Relaxed structures from a DFT study of B on Hf's site in HfSiO4 (I41/amd)

They can include metastable forms and reference structures, such as a clean host or a free molecule. Learned potentials proposed many of the starting structures, and made any amorphous part.

A periodic cell (BHf41O168Si42, charge +1), relaxed in r2SCAN:
252
Lattice="-13.1625 0 5.9708 -6.5812 -13.1625 0 3.2906 3.2906 14.927" pbc="T T T"
Si -3.314 -4.957 0.752
O -6.613 -10.405 1.113
O -6.581 -12.837 1.233
O -9.903 -12.723 1.847
O -3.31 -3.732 1.821
O -3.326 -6.159 1.853
Si -6.595 -11.543 2.225
Hf -3.291 -1.657 2.233
Si -6.639 -4.969 2.256
O -7.778 -8.031 2.574
O -5.38 -1.672 2.643
O -5.233 -8.194 2.746
O -1.235 -1.685 2.66
O -11.955 -11.488 3.324
O -7.814 -11.548 3.329
O -5.395 -5.014 3.281
O -7.835 -4.936 3.334
Hf -9.872 -11.549 3.746
Si -6.499 -8.2 3.696
Hf -3.294 -4.941 3.727
Si -6.588 -1.666 3.735
Hf -9.905 -4.913 3.754
O -3.318 -2.875 4.137
O -3.312 -0.443 4.143
O -9.884 -9.434 4.152
O -9.921 -7.017 4.161
O -3.212 -7.006 4.2
O -9.884 -2.864 4.152
O -6.667 -9.43 4.741
O -13.262 -9.433 4.844
O -13.273 -7.025 4.834
O -6.608 -7.006 4.805
O -6.582 -2.883 4.812
O -6.59 -0.442 4.805
O -0.009 -0.44 4.803
Hf -13.188 -11.534 5.226
Hf -6.593 -11.517 5.196
Hf -13.192 -4.93 5.232
Hf -6.593 -4.945 5.247
Si -3.307 -1.661 5.219
Si -9.874 -1.641 5.229
Si -9.903 -8.227 5.254
O -17.658 -11.531 5.628
O -11.106 -11.507 5.641
O -8.677 -11.519 5.635
O -11.109 -4.946 5.645
O -8.675 -4.947 5.644
O -4.513 -4.948 5.618
O -2.072 -4.927 5.637
O -15.242 -11.49 5.652
O -11.139 -8.235 6.307
O -8.686 -8.217 6.317
O -4.522 -8.236 6.3
O -11.085 -1.659 6.309
O -4.52 -1.651 6.301
O -2.086 -1.653 6.29
O -8.654 -1.649 6.305
O -15.683 -8.213 6.351
Si -16.466 -11.498 6.729
Si -9.889 -11.514 6.721
Hf -13.176 -8.235 6.721
Hf -6.595 -8.22 6.713
Si -9.89 -4.939 6.727
Si -3.296 -4.942 6.705
Hf -13.167 -1.657 6.71
Hf -6.589 -1.652 6.728
O -13.188 -10.296 7.136
O -6.597 -10.284 7.106
O -13.193 -6.174 7.134
O -6.579 -6.149 7.135
O -13.18 -3.747 7.118
O -6.578 -3.727 7.141
O -6.587 0.429 7.126
O -0.004 0.443 7.11
O -16.503 -10.293 7.827
O -9.882 -10.294 7.798
O -9.888 -6.158 7.801
O -3.303 -6.154 7.795
O -9.873 -3.725 7.804
O -3.307 -3.724 7.782
O -9.877 0.434 7.799
O -3.307 0.43 7.796
Si -13.177 -11.52 8.212
Si -6.59 -11.503 8.19
Hf -9.864 -8.223 8.237
Hf -3.295 -8.232 8.238
Si -13.172 -4.95 8.211
Si -6.577 -4.939 8.228
Hf -9.881 -1.644 8.208
Hf -3.296 -1.647 8.19
Hf -16.441 -8.232 8.342
O -14.355 -8.235 8.591
O -11.943 -8.233 8.617
O -7.796 -8.199 8.631
O -5.377 -8.216 8.624
O -11.943 -1.688 8.63
O -5.368 -1.655 8.625
O -7.798 -1.644 8.629
O -1.221 -1.608 8.59
O -18.549 -11.531 9.309
O -14.389 -11.529 9.295
O -11.957 -11.513 9.287
O -14.389 -4.943 9.288
O -11.951 -4.947 9.286
O -7.793 -4.941 9.303
O -5.363 -4.939 9.319
O -1.227 1.653 9.272
O 1.207 1.662 9.274
Hf -16.476 -11.529 9.706
Hf -9.882 -11.515 9.697
Si -13.152 -8.234 9.701
Si -6.583 -8.204 9.718
Hf -9.866 -4.936 9.702
Hf -3.281 -4.94 9.674
Si -13.169 -1.661 9.693
Si -6.582 -1.65 9.706
Si -0.006 -1.617 9.667
O -9.869 -9.442 10.121
O -9.866 -7.008 10.123
O -3.329 -7.015 10.143
O -9.856 -2.87 10.122
O -3.253 -2.86 10.085
O -9.877 -0.437 10.113
O -3.322 -0.427 10.117
O -16.382 -9.456 10.171
O -13.173 -9.447 10.781
O -6.613 -9.435 10.778
O -13.169 -7.017 10.772
O -6.565 -6.994 10.818
O -13.165 -2.869 10.78
O -6.583 -2.861 10.796
O -6.559 -0.437 10.793
O 0.002 -0.411 10.762
Hf -13.173 -11.516 11.192
Si -3.303 -8.26 11.211
Si -16.432 -8.231 11.24
Si -9.86 -8.224 11.203
Hf -13.158 -4.937 11.183
Hf -6.552 -4.925 11.223
Si -9.87 -1.65 11.193
Si -3.282 -1.658 11.171
Hf -0.004 1.669 11.181
O -2.054 -5 11.502
O -17.676 -11.511 11.605
O -15.235 -11.545 11.618
O -11.065 -4.934 11.604
O -8.617 -4.944 11.629
O -4.514 1.649 11.612
O -2.08 1.643 11.601
O 2.065 1.648 11.602
O -4.471 -4.778 11.667
O -4.545 -8.347 12.242
O -15.232 -8.229 12.325
O -11.08 -8.23 12.278
O -8.649 -8.217 12.288
O -11.084 -1.651 12.271
O -4.469 -1.732 12.301
O -8.653 -1.641 12.278
O -2.071 -1.604 12.259
Si -3.21 -5.096 12.637
Hf 0.013 -1.615 12.639
Hf -13.157 -8.23 12.694
Hf -6.554 -8.232 12.716
Si -9.85 -4.934 12.684
Hf -13.167 -1.635 12.663
Hf -6.595 -1.634 12.685
Si -9.879 1.642 12.686
Si -3.293 1.663 12.678
O -13.162 -10.307 13.102
O -6.612 -10.304 13.098
O -13.143 -6.153 13.074
O -13.147 -3.711 13.077
O -6.568 -3.69 13.136
O -6.568 0.42 13.106
O -0.014 0.43 13.097
O -6.452 -6.123 13.191
O -3.35 -6.367 13.519
O -2.744 -3.851 13.74
O -16.458 -10.303 13.762
O -9.87 -10.307 13.781
O -9.852 -6.142 13.778
O -9.843 -3.724 13.774
O -9.88 0.428 13.769
O -3.296 0.431 13.759
Si -13.152 -4.932 14.138
Hf -3.275 -1.566 14.122
Hf -9.867 -8.225 14.178
Si -6.5 -4.879 14.225
Hf -9.878 -1.638 14.175
Si -6.58 1.641 14.183
Si -0.016 1.645 14.179
Hf -3.301 -8.209 14.258
O -5.395 -8.284 14.6
O -14.374 -8.224 14.604
O -11.939 -8.231 14.586
O -7.815 -8.204 14.62
O -5.356 -1.657 14.594
O -1.256 -1.674 14.607
O -11.945 -1.625 14.57
O -7.794 -1.648 14.598
O -1.776 -4.497 14.681
O -14.372 -4.936 15.204
O -11.936 -4.934 15.221
O -7.709 -4.939 15.316
O -5.218 -4.674 15.307
O -7.796 1.637 15.261
O -5.36 1.627 15.26
O -1.239 1.634 15.256
O 1.192 1.636 15.266
Hf -9.892 -4.942 15.646
Si -13.152 -8.234 15.673
Si -6.591 -8.221 15.689
Si -6.584 -1.645 15.679
Hf -9.879 1.647 15.671
Hf -3.299 1.659 15.696
O -3.287 -0.527 16.049
O -16.454 -9.45 16.059
O -9.88 -9.447 16.1
O -9.874 -7.005 16.088
O -3.588 -2.987 16.117
O -9.87 -2.88 16.088
O -9.87 -0.44 16.081
B -4.349 -4.136 16.24
O -13.134 -9.456 16.743
O -13.138 -7.013 16.74
O -13.177 -2.845 16.689
O -6.558 -6.977 16.754
O -6.572 -2.877 16.766
O -6.589 -0.439 16.763
Hf -13.169 -4.934 17.083
Si -9.884 -8.221 17.174
Si -9.875 -1.654 17.159
Hf -6.596 1.652 17.171
Hf -6.752 -4.961 17.27
O -11.125 -4.961 17.539
O -8.727 -4.942 17.626
O -8.664 1.641 17.579
O -4.507 1.605 17.573
O -15.212 -8.315 18.201
O -8.668 -1.679 18.25
O -11.095 -1.641 18.232
O -11.099 -8.222 18.254
Hf -13.197 -8.223 18.663
Si -9.981 -4.943 18.678
Si -9.883 1.65 18.662
O -13.122 -3.676 18.935
O -13.287 -6.12 19.035
O -6.568 2.856 19.067
O -9.889 0.406 19.718
O -9.877 2.837 19.766
Si -13.384 -4.837 20.014
O -11.981 -1.66 20.555

A periodic cell (BHf41O168Si42, charge +3), relaxed in r2SCAN:
252
Lattice="-13.1625 0 5.9708 -6.5812 -13.1625 0 3.2906 3.2906 14.927" pbc="T T T"
O -4.622 -8.465 0.411
Si -3.363 -4.965 0.757
O -6.578 -12.642 1.131
O -6.276 -10.171 1.217
B -5.52 -9.026 1.317
O -9.86 -12.713 1.819
O -3.333 -6.193 1.834
O -3.32 -3.739 1.825
Hf -3.272 -1.632 2.227
Si -6.518 -11.489 2.257
Si -6.6 -4.42 2.515
O -5.404 -8.373 2.564
O -5.375 -1.686 2.63
O -1.209 -1.624 2.639
O -7.933 -8.178 2.793
O -11.929 -11.496 3.322
O -7.768 -11.431 3.276
O -7.838 -4.927 3.318
O -5.34 -4.911 3.297
Hf -9.856 -11.499 3.724
Si -6.659 -8.235 3.719
Hf -9.949 -4.932 3.744
Si -6.577 -1.631 3.735
Hf -3.241 -4.913 3.752
O -9.881 -2.871 4.143
O -3.276 -2.854 4.131
O -3.291 -0.422 4.124
O -9.933 -9.436 4.168
O -9.954 -6.989 4.179
O -3.278 -7.017 4.151
O -6.579 -2.923 4.727
O -13.173 -9.426 4.824
O -6.543 -9.436 4.809
O -13.186 -7.007 4.834
O -6.48 -6.999 4.763
O -6.575 -0.436 4.815
O -0.005 -0.414 4.803
Hf -13.144 -11.502 5.229
Hf -6.561 -11.515 5.235
Si -9.879 -8.217 5.242
Hf -13.2 -4.934 5.248
Si -9.865 -1.655 5.223
Si -3.289 -1.633 5.212
Hf -6.584 -4.981 5.313
O -17.644 -11.537 5.631
O -15.214 -11.515 5.646
O -11.078 -11.514 5.634
O -8.641 -11.508 5.611
O -8.668 -4.953 5.636
O -11.114 -4.922 5.648
O -4.497 -4.941 5.632
O -2.068 -4.933 5.635
O -11.083 -8.221 6.33
O -8.631 -8.207 6.281
O -4.487 -8.23 6.317
O -8.642 -1.661 6.293
O -4.514 -1.652 6.282
O -11.083 -1.638 6.302
O -2.077 -1.634 6.296
O -15.308 -8.239 6.352
Si -16.43 -11.527 6.721
Si -9.853 -11.508 6.703
Hf -6.554 -8.253 6.721
Hf -13.127 -8.219 6.71
Si -9.886 -4.935 6.719
Si -3.282 -4.937 6.72
Hf -13.158 -1.635 6.717
Hf -6.577 -1.624 6.729
O -13.154 -10.282 7.131
O -6.566 -10.309 7.127
O -6.58 -6.156 7.126
O -13.184 -6.145 7.137
O -13.184 -3.711 7.132
O -6.582 -3.723 7.114
O -6.57 0.442 7.127
O 0.01 0.425 7.126
O -16.463 -10.295 7.809
O -9.844 -10.291 7.786
O -9.876 -6.148 7.799
O -3.279 -6.148 7.804
O -9.876 -3.715 7.793
O -3.285 -3.716 7.79
O -9.848 0.429 7.806
O -3.276 0.437 7.78
Si -13.146 -11.503 8.207
Hf -9.836 -8.216 8.214
Hf -3.267 -8.23 8.218
Si -13.161 -4.926 8.215
Si -6.583 -4.932 8.206
Hf -9.869 -1.648 8.209
Hf -3.284 -1.634 8.186
Si 0.012 1.637 8.21
Hf -16.279 -8.217 8.307
O -14.308 -8.21 8.645
O -11.903 -8.211 8.627
O -7.771 -8.228 8.609
O -5.346 -8.231 8.621
O -1.218 -1.66 8.628
O -11.95 -1.621 8.609
O -7.792 -1.631 8.606
O -5.363 -1.624 8.605
O -18.489 -11.524 9.312
O -14.363 -11.494 9.287
O -11.93 -11.505 9.283
O -14.38 -4.938 9.291
O -11.946 -4.923 9.292
O -7.798 -4.931 9.278
O -5.365 -4.933 9.27
O -1.204 1.64 9.285
O 1.226 1.636 9.289
Hf -16.42 -11.539 9.721
Hf -9.856 -11.498 9.678
Si -13.083 -8.208 9.731
Si -6.562 -8.232 9.7
Hf -9.875 -4.929 9.696
Hf -3.294 -4.929 9.684
Si -0.007 -1.659 9.715
Si -13.159 -1.632 9.7
Si -6.578 -1.626 9.687
O -16.411 -9.431 10.124
O -9.849 -9.426 10.114
O -9.848 -6.994 10.116
O -3.266 -7.005 10.14
O -9.878 -2.857 10.11
O -3.313 -2.856 10.09
O -9.87 -0.431 10.117
O -3.278 -0.41 10.099
O -13.126 -9.428 10.793
O -6.581 -9.45 10.778
O -13.128 -6.99 10.796
O -6.567 -7.012 10.775
O -13.163 -2.852 10.778
O -6.581 -2.844 10.759
O -6.588 -0.412 10.772
O -0.018 -0.446 10.8
Hf -6.593 -4.932 11.147
Si -3.306 -1.638 11.146
Hf -13.146 -11.496 11.19
Si -3.274 -8.258 11.178
Si -16.431 -8.226 11.224
Si -9.847 -8.208 11.194
Hf -13.145 -4.922 11.216
Si -9.886 -1.647 11.194
Hf 0.007 1.642 11.184
O -17.648 -11.517 11.612
O -15.217 -11.522 11.609
O -11.079 -4.917 11.616
O -8.647 -4.921 11.603
O -4.531 -4.93 11.574
O 2.072 1.626 11.608
O -4.499 1.686 11.596
O -2.062 1.679 11.598
O -2.101 -4.852 11.653
O -4.501 -8.317 12.242
O -4.518 -1.598 12.244
O -15.211 -8.215 12.287
O -11.061 -8.199 12.28
O -8.633 -8.206 12.278
O -2.119 -1.671 12.278
O -11.094 -1.645 12.284
O -8.665 -1.636 12.269
Hf -13.138 -8.212 12.707
Hf -6.558 -8.235 12.679
Si -3.344 -5.088 12.655
Si -9.858 -4.91 12.685
Hf -0.007 -1.668 12.697
Hf -13.166 -1.644 12.696
Hf -6.625 -1.615 12.654
Si -9.852 1.644 12.691
Si -3.28 1.734 12.653
O -6.592 -3.68 13.048
O -13.148 -10.291 13.104
O -6.57 -10.312 13.1
O -13.154 -6.141 13.117
O -6.551 -6.134 13.079
O -13.162 -3.715 13.111
O -6.555 0.434 13.102
O -0.041 0.399 13.12
O -3.299 -6.324 13.606
O -3.288 0.507 13.74
O -16.432 -10.301 13.762
O -9.858 -10.251 13.771
O -9.843 -6.119 13.775
O -3.598 -3.765 13.805
O -9.84 -3.706 13.779
O -9.855 0.428 13.771
Hf -3.336 -1.459 14.031
Hf -3.263 -8.269 14.107
Si -6.612 -4.89 14.095
Hf -9.845 -8.169 14.172
Si -13.158 -4.928 14.198
Hf -9.877 -1.635 14.191
Si -0.004 1.635 14.177
Si -6.57 1.655 14.179
O -14.354 -8.224 14.602
O -11.918 -8.206 14.602
O -7.767 -8.207 14.588
O -5.321 -8.188 14.601
O -11.946 -1.657 14.613
O -5.318 -1.678 14.619
O -7.775 -1.639 14.58
O -1.353 -1.726 14.662
O -3.968 -4.219 15.129
O -5.312 -4.8 15.188
O -5.34 1.648 15.249
O -14.372 -4.932 15.289
O -11.938 -4.925 15.277
O -7.705 -4.939 15.274
O -7.781 1.644 15.264
O -1.227 1.649 15.256
O 1.21 1.641 15.264
Si -13.139 -8.222 15.679
Si -6.549 -8.197 15.669
Hf -9.873 -4.914 15.676
Si -6.572 -1.648 15.675
Hf -9.867 1.642 15.664
Hf -3.287 1.759 15.66
O -3.323 -0.501 16.012
O -16.437 -9.454 16.055
O -9.853 -9.412 16.099
O -9.855 -6.981 16.09
O -9.873 -2.859 16.095
O -9.882 -0.433 16.093
O -13.118 -9.449 16.747
O -6.547 -6.973 16.745
O -6.573 -0.426 16.747
O -13.16 -7.011 16.767
O -13.172 -2.869 16.792
O -6.596 -2.852 16.77
Si -9.855 -8.187 17.177
Hf -13.184 -4.948 17.189
Hf -6.594 -4.914 17.242
Si -9.899 -1.644 17.174
Hf -6.596 1.645 17.161
O -11.125 -4.916 17.604
O -8.688 -4.918 17.578
O -8.656 1.631 17.579
O -4.488 1.601 17.559
O -15.21 -8.323 18.217
O -11.071 -8.213 18.252
O -11.117 -1.662 18.257
O -8.693 -1.637 18.264
Hf -13.146 -8.254 18.658
Si -9.898 -4.922 18.667
Si -9.876 1.618 18.655
O -13.196 -6.182 19.091
O -6.556 2.845 19.061
O -13.29 -3.748 19.176
O -9.888 0.412 19.746
O -9.869 2.827 19.744
Si -13.228 -5.008 20.196
O -12.027 -1.663 20.563

A periodic cell (BHf41O168Si42, charge +2, atomic moments summing to 0.9 μB), relaxed in r2SCAN:
252
Lattice="-13.1625 0 5.9708 -6.5812 -13.1625 0 3.2906 3.2906 14.927" pbc="T T T"
O -4.577 -8.496 0.434
Si -3.336 -4.95 0.761
O -6.574 -12.635 1.125
O -6.264 -10.171 1.224
B -5.508 -9.029 1.323
O -9.833 -12.721 1.806
O -3.288 -6.197 1.81
O -3.322 -3.731 1.837
Hf -3.266 -1.617 2.216
Si -6.515 -11.49 2.258
O -5.392 -8.38 2.57
O -1.205 -1.618 2.634
O -5.345 -1.479 2.577
Si -6.588 -4.249 2.728
O -7.938 -8.222 2.842
O -11.949 -11.543 3.329
O -7.765 -11.434 3.275
O -7.828 -5.098 3.288
O -5.327 -5.087 3.263
Si -6.572 -1.558 3.623
Hf -9.858 -11.49 3.712
Si -6.649 -8.276 3.72
Hf -9.9 -4.96 3.727
Hf -3.282 -4.922 3.738
O -3.272 -7.022 4.147
O -6.577 -3.142 4.1
O -9.817 -2.865 4.134
O -3.323 -2.849 4.129
O -3.283 -0.418 4.138
O -9.935 -9.466 4.172
O -9.939 -6.986 4.171
O -6.513 -9.473 4.813
O -13.158 -9.436 4.811
O -6.463 -7.074 4.812
O -13.164 -7.009 4.831
O -0.011 -0.417 4.805
O -6.579 -0.574 4.885
Hf -13.141 -11.494 5.217
Hf -6.564 -11.526 5.237
Si -9.868 -8.227 5.208
Hf -13.177 -4.924 5.233
Si -9.834 -1.66 5.224
Si -3.31 -1.634 5.218
Hf -6.586 -5.107 5.282
O -17.635 -11.529 5.633
O -15.201 -11.521 5.648
O -11.089 -11.533 5.64
O -8.642 -11.515 5.618
O -11.097 -4.91 5.642
O -8.644 -4.949 5.643
O -4.514 -4.933 5.634
O -2.084 -4.921 5.631
O -15.282 -8.243 6.342
O -11.067 -8.222 6.318
O -8.624 -8.219 6.269
O -4.481 -8.232 6.321
O -8.605 -1.689 6.3
O -4.546 -1.678 6.285
O -11.059 -1.643 6.301
O -2.097 -1.641 6.306
Si -16.421 -11.53 6.722
Si -9.857 -11.515 6.701
Hf -6.553 -8.274 6.731
Hf -13.111 -8.202 6.697
Si -9.875 -4.93 6.712
Si -3.293 -4.924 6.718
Hf -13.149 -1.627 6.709
Hf -6.574 -1.559 6.843
O -6.577 -3.696 7.034
O -13.148 -10.267 7.123
O -6.567 -10.316 7.133
O -13.176 -6.137 7.129
O -6.576 -6.147 7.139
O -13.178 -3.7 7.126
O 0.005 0.421 7.134
O -6.569 0.472 7.148
O -16.442 -10.307 7.818
O -9.845 -10.297 7.783
O -9.865 -6.145 7.79
O -3.293 -6.139 7.799
O -9.871 -3.712 7.792
O -3.293 -3.706 7.797
O -9.833 0.419 7.8
O -3.286 0.429 7.78
Si -13.142 -11.463 8.221
Hf -9.835 -8.215 8.195
Hf -3.268 -8.221 8.214
Si -13.168 -4.917 8.207
Si -6.582 -4.882 8.186
Hf -9.878 -1.653 8.217
Hf -3.269 -1.634 8.208
Si 0.012 1.632 8.217
Hf -16.27 -8.213 8.297
O -14.3 -8.211 8.637
O -11.897 -8.205 8.62
O -7.771 -8.226 8.605
O -5.347 -8.229 8.618
O -1.216 -1.655 8.634
O -11.947 -1.61 8.61
O -7.785 -1.621 8.647
O -5.362 -1.613 8.646
O -18.483 -11.542 9.309
O -14.359 -11.48 9.295
O -11.926 -11.485 9.289
O -14.387 -4.932 9.284
O -11.949 -4.916 9.279
O -7.797 -4.878 9.263
O -5.366 -4.878 9.262
O -1.206 1.641 9.288
O 1.227 1.645 9.293
Hf -16.418 -11.535 9.725
Hf -9.854 -11.492 9.684
Si -13.078 -8.204 9.724
Si -6.564 -8.217 9.699
Hf -9.877 -4.925 9.692
Hf -3.298 -4.914 9.689
Si 0 -1.65 9.721
Si -13.162 -1.63 9.696
Si -6.575 -1.619 9.738
O -16.41 -9.433 10.124
O -9.845 -9.424 10.108
O -9.845 -6.991 10.104
O -3.285 -6.993 10.13
O -9.883 -2.848 10.109
O -3.295 -2.838 10.122
O -9.862 -0.427 10.119
O -3.28 -0.402 10.1
O -13.124 -9.423 10.787
O -6.579 -9.432 10.776
O -13.131 -6.985 10.787
O -6.564 -6.988 10.762
O -13.169 -2.849 10.771
O -6.572 -2.837 10.799
O -6.582 -0.398 10.796
O -0.001 -0.429 10.794
Hf -13.147 -11.492 11.206
Si -16.428 -8.227 11.221
Si -9.849 -8.203 11.186
Si -3.278 -8.239 11.178
Hf -13.159 -4.918 11.197
Hf -6.602 -4.918 11.197
Si -9.881 -1.64 11.201
Si -3.294 -1.609 11.182
Hf 0.016 1.656 11.191
O -17.652 -11.519 11.616
O -15.222 -11.514 11.611
O -11.095 -4.911 11.592
O -8.666 -4.909 11.6
O -4.52 -4.904 11.607
O -2.086 -4.901 11.619
O 2.084 1.65 11.608
O -4.495 1.677 11.602
O -2.057 1.674 11.602
O -4.498 -8.277 12.25
O -15.209 -8.209 12.284
O -11.069 -8.202 12.264
O -8.636 -8.193 12.267
O -11.1 -1.627 12.275
O -8.662 -1.637 12.276
O -4.506 -1.572 12.274
O -2.095 -1.588 12.289
Hf -13.136 -8.204 12.699
Hf -6.566 -8.202 12.681
Si -3.309 -5.077 12.657
Si -9.886 -4.902 12.68
Hf -13.167 -1.645 12.689
Hf -6.605 -1.632 12.697
Hf -0.009 -1.649 12.707
Si -9.856 1.649 12.694
Si -3.276 1.72 12.661
O -13.162 -10.282 13.097
O -6.556 -10.292 13.094
O -13.165 -6.132 13.104
O -6.588 -6.126 13.074
O -13.173 -3.709 13.1
O -6.588 -3.697 13.089
O -6.571 0.445 13.101
O -0.006 0.422 13.104
O -9.855 -10.24 13.749
O -3.272 -6.27 13.658
O -3.307 -3.621 13.661
O -16.434 -10.294 13.764
O -9.907 -6.121 13.752
O -9.904 -3.685 13.755
O -9.86 0.436 13.776
O -3.283 0.514 13.772
Hf -3.266 -8.238 14.115
Hf -3.32 -1.465 14.127
Hf -9.851 -8.155 14.165
Si -13.172 -4.92 14.188
Si -6.617 -4.916 14.181
Hf -9.877 -1.633 14.192
Si -6.579 1.664 14.175
Si 0.016 1.652 14.168
O -14.364 -8.207 14.599
O -11.932 -8.202 14.588
O -7.768 -8.206 14.577
O -5.319 -8.174 14.601
O -11.953 -1.65 14.605
O -7.781 -1.615 14.587
O -5.332 -1.632 14.617
O -1.308 -1.663 14.654
O -3.414 -3.649 15.03
O -7.889 -4.93 15.194
O -5.35 1.669 15.233
O -1.207 1.655 15.237
O -14.391 -4.921 15.269
O -11.967 -4.913 15.28
O -5.47 -4.899 15.301
O 1.228 1.648 15.256
O -7.787 1.657 15.264
Hf -3.282 1.775 15.625
Si -13.145 -8.21 15.673
Si -6.554 -8.201 15.662
Hf -9.883 -4.901 15.679
Si -6.572 -1.628 15.68
Hf -9.863 1.65 15.67
O -9.853 -9.37 16.043
O -16.437 -9.439 16.06
O -9.879 -6.965 16.099
O -9.888 -2.837 16.089
O -9.88 -0.415 16.097
O -3.308 -0.395 16.155
O -13.147 -9.43 16.748
O -6.544 -0.403 16.75
O -13.151 -7.001 16.763
O -6.609 -7.008 16.76
O -13.178 -2.857 16.799
O -6.652 -2.83 16.761
Hf -6.545 -4.915 17.118
Si -9.862 -8.187 17.162
Hf -13.171 -4.939 17.176
Si -9.89 -1.63 17.176
Hf -6.588 1.661 17.153
O -4.503 1.815 17.499
O -11.127 -4.902 17.623
O -8.677 -4.915 17.561
O -8.644 1.649 17.583
O -15.216 -8.285 18.221
O -11.069 -8.243 18.255
O -11.108 -1.652 18.261
O -8.683 -1.616 18.262
Hf -13.15 -8.251 18.655
Si -9.87 -4.92 18.654
Si -9.864 1.64 18.656
O -13.181 -6.182 19.089
O -6.552 2.856 19.078
O -13.304 -3.743 19.188
O -9.874 0.433 19.746
O -9.856 2.851 19.743
Si -13.208 -5.01 20.195
O -12.001 -1.643 20.564

A periodic cell (BHf15O64Si16, charge +3), relaxed in HSE06:
96
Lattice="6.5812 -6.5812 5.9708 6.5812 6.5812 5.9708 -6.5812 -6.5812 5.9708" pbc="T T T"
O 1.174 -1.662 2.636
O -1.228 -1.633 2.664
Si -0.017 -1.601 3.74
Hf 3.278 1.668 3.734
O 3.323 -2.833 4.12
O 3.266 -0.396 4.09
O 0.007 -2.872 4.752
O 0.004 -0.415 4.823
Si 3.271 -1.595 5.136
Hf 0.023 -4.963 5.298
O -4.494 -4.908 5.636
O 2.108 1.665 5.646
O -2.061 -4.921 5.652
O 2.113 -4.932 5.653
O 4.544 -4.888 5.662
O 4.555 1.633 5.661
O 5.882 -0.925 6.145
O 4.587 -1.499 6.205
O 2.167 -1.655 6.296
Si -3.28 -4.918 6.718
Si 3.324 -4.914 6.738
Hf 0.037 -1.619 6.69
Si 3.318 1.66 6.73
Hf 6.565 5.084 6.726
O -0.009 -6.128 7.123
O 6.571 -6.012 7.131
O 0.033 -3.699 7.124
O 6.552 2.824 7.065
O 6.877 -3.551 7.193
B 7.643 -2.416 7.292
O -3.296 -6.124 7.79
O 3.32 -6.125 7.836
O -3.315 -3.698 7.814
O 3.318 -3.693 7.803
O 3.327 0.446 7.804
O 3.307 2.879 7.804
Hf -3.299 -8.216 8.159
Hf 3.249 -8.214 8.248
Si 0.005 -4.915 8.189
Si 6.623 -4.85 8.245
Hf 3.314 -1.623 8.266
O 7.761 -1.777 8.533
Si 6.583 2.179 8.479
O -1.243 -8.206 8.573
O -1.15 -1.598 8.62
O 1.227 -1.595 8.59
O 1.17 -8.113 8.67
O 5.244 -1.612 8.776
O 1.191 -4.952 9.3
O -1.209 -4.87 9.264
O 7.806 -4.908 9.326
O 5.384 -4.831 9.276
O 5.356 1.686 9.297
O 7.829 1.706 9.281
Si -0.071 -8.336 9.667
Hf 3.305 -4.938 9.712
Si 0.061 -1.563 9.692
Si 6.516 -1.639 9.689
Hf 3.248 1.635 9.707
Hf 9.926 1.669 9.72
O 3.244 -9.452 10.135
O 9.912 -2.827 10.142
O 3.217 -0.424 10.139
O 9.866 -0.423 10.136
O 3.174 -7.031 10.215
O 3.177 -2.88 10.151
O -0.028 -9.57 10.611
O 6.685 -0.412 10.736
O -0.358 -7.048 10.83
O 0.018 -2.777 10.769
O 6.62 -2.831 10.788
O 0.024 -0.391 10.797
Hf 0.024 -11.482 11.139
Hf -0.022 -4.745 11.072
Si 3.224 -8.284 11.242
Hf 6.583 -4.898 11.218
Si 3.254 -1.647 11.196
Si 9.873 -1.623 11.236
O 4.443 -4.942 11.597
O 1.955 -5.022 11.68
O 4.494 -1.635 12.236
O 4.445 -8.239 12.308
O 2.053 -1.63 12.292
O 8.669 -1.633 12.319
O 11.099 -1.606 12.29
O 1.957 -8.446 12.361
Si 3.234 -4.962 12.691
Hf 6.58 -1.635 12.67
O 6.578 -6.138 13.067
O 6.578 -3.709 13.112
O 3.243 -6.18 13.77
O 3.269 -3.738 13.755
Si 6.579 -4.944 14.162
Hf 3.449 -8.191 14.27
O 5.361 -5.011 15.225
O 7.796 -4.986 15.225
